Relaxed structures: GeTe

One point defect at a time was put into strained GeTe: Ge vacancy; Te vacancy; Ge-on-Te antisite. The perfect cell has 32 atoms. Its lattice was held, and the atoms relaxed.

GeTe (R3m), under +1% of biaxial strain in the (0001) plane, relaxed in PBEsol (GPAW):
{"group": "R3m", "cell": {"a": 4.197, "c": 10.331}, "sites": [["Ge", "3a", 0, 0, 0.9995], ["Te", "3a", 0, 0, 0.5215]]}

A neutral Ge vacancy in GeTe (R3m), under +1% of biaxial strain in the (0001) plane, 32-atom cell, relaxed in PBEsol (GPAW):
{"group": "R3m", "cell": {"a": 16.789, "c": 10.331}, "sites": [["Ge", "9b", 0.0836, 0.1672, 0.6681], ["Ge", "9b", 0.1634, 0.0817, 0.3294], ["Ge", "9b", 0.1685, 0.337, 0.3422], ["Ge", "18c", 0.0861, 0.4166, 0.6646], ["Te", "3a", 0, 0, 0.5202], ["Te", "9b", 0.0843, 0.1685, 0.1873], ["Te", "9b", 0.1667, 0.3334, 0.8539], ["Te", "9b", 0.1671, 0.0836, 0.8539], ["Te", "18c", 0.0843, 0.4174, 0.1874]]}

A neutral Te vacancy in GeTe (R3m), under +1% of biaxial strain in the (0001) plane, 32-atom cell, relaxed in PBEsol (GPAW):
{"group": "R3m", "cell": {"a": 16.789, "c": 10.331}, "sites": [["Ge", "3a", 0, 0, 0.0268], ["Ge", "9b", 0.0002, 0.5001, 0.0246], ["Ge", "9b", 0.0596, 0.1191, 0.6692], ["Ge", "9b", 0.1828, 0.0914, 0.3356], ["Ge", "18c", 0.0069, 0.2567, 0.0214], ["Te", "9b", 0.0839, 0.1678, 0.1705], ["Te", "9b", 0.1655, 0.0828, 0.8403], ["Te", "9b", 0.1674, 0.3348, 0.8368], ["Te", "18c", 0.0008, 0.2494, 0.5048]]}

A neutral Ge-on-Te antisite in GeTe (R3m), under +1% of biaxial strain in the (0001) plane, 32-atom cell, relaxed in PBEsol (GPAW):
{"group": "R3m", "cell": {"a": 16.789, "c": 10.331}, "sites": [["Ge", "3a", 0, 0, 0.0007], ["Ge", "3a", 0, 0, 0.5057], ["Ge", "9b", 0.0744, 0.1488, 0.6492], ["Ge", "9b", 0.1626, 0.0813, 0.3421], ["Ge", "9b", 0.1671, 0.3341, 0.3349], ["Ge", "18c", 0.0015, 0.2499, 0.0015], ["Te", "9b", 0.0835, 0.167, 0.1898], ["Te", "9b", 0.1656, 0.0828, 0.8538], ["Te", "9b", 0.1668, 0.3337, 0.8569], ["Te", "18c", 0.001, 0.2493, 0.5235]]}
